Cubic KAg3SnSe4 from first principles

KAg3SnSe4 was derived from KAg3ZrSe4 (P-43m) by replacing Zr by Sn.

We optimised the atoms and lattice with plane-wave r2SCAN in our DFT code, keeping the symmetry. We then ran G0W0@HSE06 (VASP) on the result. For comparison we relaxed it with PBEsol (VASP) and PBEsol+SOC (our DFT code).

Computing times, on virtual CPUs of a shared AMD EPYC server
Method | k-points | One run
r2SCAN (our DFT code) | 4×4×4 | 39 s on 1 CPU
PBEsol (VASP) | 4×4×4 | not given
PBEsol+SOC (our DFT code) | 4×4×4 | 58 s on 1 CPU
r2SCAN+D3(BJ)-ATM (our DFT code) | 4×4×4 | 22 s on 1 CPU
DD-r2SCANH (VASP) | 2×2×2 | not given
HSE06 (our DFT code) | 3×3×3 | 39 s on 2 CPUs
G0W0@HSE06 (VASP) | 2×2×2 | not given
evGW@r2SCAN (VASP) | 2×2×2 | not given
One run is the wall time to compute the 9-atom cell from scratch, at fixed geometry with those k-points, plus any analysis of its bands, orbitals and charges, which differs between methods. One run of DD-r2SCANH (VASP) leaves out the run for its permittivity. Semilocal runs correct the energies, forces and stresses of HSE06 (our DFT code) for a coarse k-mesh, and a single run's time leaves them out.

A machine-learned potential finds that this structure, once disturbed, distorts and gains at least 13 meV per atom. The G0W0@HSE06 gap is rough, as its basis and k-mesh aren't fully converged.

Cubic, P-43m (No. 215), with a = 6.617 Å
K 1a (0, 0, 0)
Se 4e (0.279, 0.279, 0.279)
Sn 1b (1/2, 1/2, 1/2)
Ag 3c (0, 1/2, 1/2)

K has 4 Se at 3.20 Å.

Band gap (eV): r2SCAN gives 1.31, G0W0@HSE06 gives 2.40, PBEsol gives 0.89, PBEsol+SOC gives 0.87
Formation energy (eV/atom): r2SCAN gives −0.391, PBEsol gives −0.258, PBEsol+SOC gives −0.253
Volume per atom (Å³): r2SCAN gives 32.19, PBEsol gives 30.73, PBEsol+SOC gives 30.65
Mean static permittivity: r2SCAN gives 8.8
Harmonic-mean electron mass (m_e): r2SCAN gives 0.262, PBEsol gives 0.204, PBEsol+SOC gives 0.201
Harmonic-mean hole mass (m_e): r2SCAN gives 0.79, PBEsol gives 0.71

In r2SCAN the gap is indirect; the valence edge is mainly Se p and Ag d. evGW@r2SCAN tends to overestimate gaps. The self-consistent evGW@r2SCAN in the program VASP gives a band gap of 2.39 eV. GAM in the program VASP disagrees on the volume per atom, giving 35.68 Å³.

At 0 K, r2SCAN finds no imaginary vibration at the zone centre, though PBEsol finds almost no stiffness against one strain.